Cubic K2BiRuO6 from first principles

K2BiRuO6 was derived from K2NbRuO6 (Fm-3m) by replacing Nb by Bi.

VASP relaxed the cell in r2SCAN, with PBE PAW potentials (O, K_sv, Ru_pv, Bi_d), a 520 eV cutoff, Gaussian smearing of 0.1 eV. A copy was also relaxed with the machine-learned potential SevenNet-0.

Computing times, on virtual CPUs of a shared Intel Xeon server
Method | k-points | One run
r2SCAN (VASP) | 7×7×7 | not given
r2SCAN (GPAW) | 7×7×7 | 3.3 min on 8 CPUs
SCAN (VASP) | 7×7×7 | not given
TM (VASP) | 7×7×7 | not given
SevenNet-0 | n/a | under 1 s on 1 CPU
PBEsol+DMFT (w2dynamics) | 10×10×10 | not given
One run is the wall time to compute the 10-atom cell from scratch, at fixed geometry with those k-points, plus any analysis of its bands, orbitals and charges, which differs between methods. DMFT's k-points and times are for primitive cells, which can have fewer atoms, and one run covers its bands and all the iterations of its loop.

A machine-learned potential finds that this structure, once disturbed, distorts and gains at least 44 meV per atom. Relaxed with r2SCAN (GPAW) in place of r2SCAN (VASP), this cell has a mean distance from the Nb site to its 6 nearest neighbours of 2.12 Å in place of 2.30 Å, so its geometry is uncertain. r2SCAN tends to overstate a metal's moments. r2SCAN often misses the gap of magnetic compounds like this one. Bulk K2BiRuO6 was computed with parallel spins. At its relaxed geometry under PBEsol, one antiparallel start ends about 25 meV per magnetic atom higher, and no other order was tried. That test may not hold for r2SCAN, which finds much larger moments. A review of the runs doubts the spin moment per atom from SCAN (VASP), as the run may have ended in a false, metastable or unconverged electronic or spin state.

The crystal is cubic (Fm-3m). Its primitive cell in POSCAR format:
K2BiRuO6
1.0
0 4.1831 4.1831
4.1831 0 4.1831
4.1831 4.1831 0
O K Bi Ru
6 2 1 1
Direct
0.7744 0.2256 0.2256
0.2256 0.7744 0.7744
0.2256 0.7744 0.2256
0.7744 0.2256 0.7744
0.2256 0.2256 0.7744
0.7744 0.7744 0.2256
0.25 0.25 0.25
0.75 0.75 0.75
0.5 0.5 0.5
0 0 0

At 0 K, SevenNet-0 finds it unstable, with imaginary vibration at the zone centre (down to 81i cm⁻¹).

Formation energy (eV/atom): r2SCAN gives −1.271, SevenNet-0 gives −1.193
Spin moment per atom (μB): r2SCAN gives 0.11
Volume per atom (Å³): r2SCAN gives 14.64, SevenNet-0 gives 14.79
Bulk modulus (GPa): SevenNet-0 gives 95

It has no band gap in r2SCAN, and the states at the Fermi level are mainly O p and Ru d. In GPAW, r2SCAN converged to another spin state. The hybrid HSE06 in the program VASP has no result, as it failed a test of convergence. Dynamical mean-field theory (PBEsol+DMFT in w2dynamics; U = 4.8 eV and J = 0.62 eV on Ru d; a static U of 8 eV on O p) describes the paramagnet at 600 K. Such results depend on U and J, and some true Mott insulators stay metals. The paramagnet is a bad metal, in which d electrons of Ru scatter too strongly to form quasiparticles, so it has no mass enhancement. It has unscreened d moments of up to 1.3 μB.